Relaxed structures: GeP

In a sheet of GeP, one Ge atom in 18 (site 3 of 3) was replaced by Si or As. All runs used one cell of 36 atoms, in which the atoms and the in-plane lattice relaxed.

A sheet of GeP, relaxed in PBEsol (GPAW):
36
Lattice="1.8266 -10.692 0 9.5187 7.1282 0 0 0 17.9563" pbc="T T F"
P 8.644 -2.191 6.499
P 8.035 1.373 6.499
P 7.426 4.937 6.499
P 5.708 -4.527 7.21
P 5.099 -0.963 7.21
P 4.49 2.601 7.21
P 2.066 -6.983 7.262
P 1.457 -3.419 7.262
P 0.848 0.145 7.262
Ge 7.976 -4.139 7.632
Ge 7.367 -0.575 7.632
Ge 6.759 2.989 7.632
Ge 10.525 -1.87 7.86
Ge 9.916 1.694 7.86
Ge 9.308 5.258 7.86
Ge 5.632 -6.374 8.674
Ge 5.023 -2.81 8.674
Ge 4.414 0.754 8.674
Ge 3.293 -6.773 9.283
Ge 2.684 -3.209 9.283
Ge 2.075 0.355 9.283
Ge 7.918 -4.149 10.096
Ge 7.309 -0.585 10.096
Ge 6.701 2.979 10.096
Ge 10.467 -1.88 10.325
Ge 9.858 1.684 10.325
Ge 9.249 5.248 10.325
P 3.217 -8.62 10.746
P 6.859 -6.164 10.694
P 2.608 -5.056 10.746
P 6.25 -2.6 10.694
P 1.999 -1.492 10.746
P 5.641 0.964 10.694
P 9.8 -3.828 11.457
P 9.191 -0.264 11.457
P 8.582 3.3 11.457

Si substituting for Ge (site 3 of 3) in a sheet of GeP, 1 in 18, relaxed in PBEsol (GPAW):
36
Lattice="1.8237 -10.675 0 9.5031 7.1168 0 0 0 17.9563" pbc="T T F"
P 8.629 -2.191 6.496
P 8.03 1.372 6.502
P 7.412 4.931 6.496
P 5.694 -4.521 7.224
P 5.079 -0.972 7.213
P 4.468 2.603 7.213
P 2.055 -6.965 7.268
P 1.45 -3.422 7.268
P 0.852 0.146 7.257
Ge 7.963 -4.133 7.635
Ge 7.348 -0.576 7.621
Ge 6.741 2.983 7.621
Ge 10.51 -1.868 7.857
Ge 9.889 1.689 7.903
Ge 9.294 5.252 7.857
Ge 5.619 -6.362 8.692
Ge 5.012 -2.809 8.692
Ge 4.405 0.753 8.669
Ge 3.275 -6.765 9.291
Ge 2.667 -3.206 9.291
Ge 2.073 0.354 9.28
Ge 7.909 -4.142 10.1
Ge 7.303 -0.571 10.082
Ge 6.699 2.964 10.082
Ge 10.456 -1.875 10.321
Si 9.855 1.684 10.317
Ge 9.24 5.24 10.321
P 6.863 -6.16 10.705
P 2.54 -5.059 10.749
P 6.252 -2.586 10.705
P 5.629 0.962 10.69
P 3.217 -8.611 10.751
P 1.999 -1.485 10.751
P 9.202 -0.204 11.411
P 8.613 3.248 11.411
P 9.786 -3.821 11.465

As substituting for Ge (site 3 of 3) in a sheet of GeP, 1 in 18, spin-polarized, relaxed in PBEsol (GPAW):
36
Lattice="1.8264 -10.6904 0 9.5201 7.1277 0 0 0 17.9563" pbc="T T F"
P 8.644 -2.188 6.499
P 8.022 1.371 6.467
P 7.427 4.934 6.499
P 2.105 -7.008 7.219
P 5.709 -4.526 7.212
P 1.485 -3.381 7.219
P 5.11 -0.956 7.224
P 4.503 2.598 7.224
P 0.851 0.145 7.259
Ge 7.98 -4.138 7.635
Ge 7.381 -0.567 7.639
Ge 6.774 2.985 7.639
Ge 9.962 1.702 7.754
Ge 10.53 -1.868 7.853
Ge 9.312 5.258 7.853
Ge 5.638 -6.369 8.68
Ge 5.03 -2.811 8.68
Ge 4.421 0.755 8.692
Ge 3.293 -6.784 9.259
Ge 2.68 -3.198 9.259
Ge 2.077 0.355 9.282
Ge 7.919 -4.148 10.102
Ge 7.314 -0.59 10.115
Ge 6.704 2.985 10.115
Ge 10.454 -1.879 10.327
As 9.81 1.676 10.338
Ge 9.237 5.243 10.327
P 3.207 -8.615 10.738
P 6.856 -6.16 10.704
P 2.589 -5.059 10.711
P 6.249 -2.604 10.704
P 1.991 -1.499 10.738
P 5.649 0.965 10.712
P 9.796 -3.828 11.466
P 9.169 -0.329 11.535
P 8.54 3.355 11.535
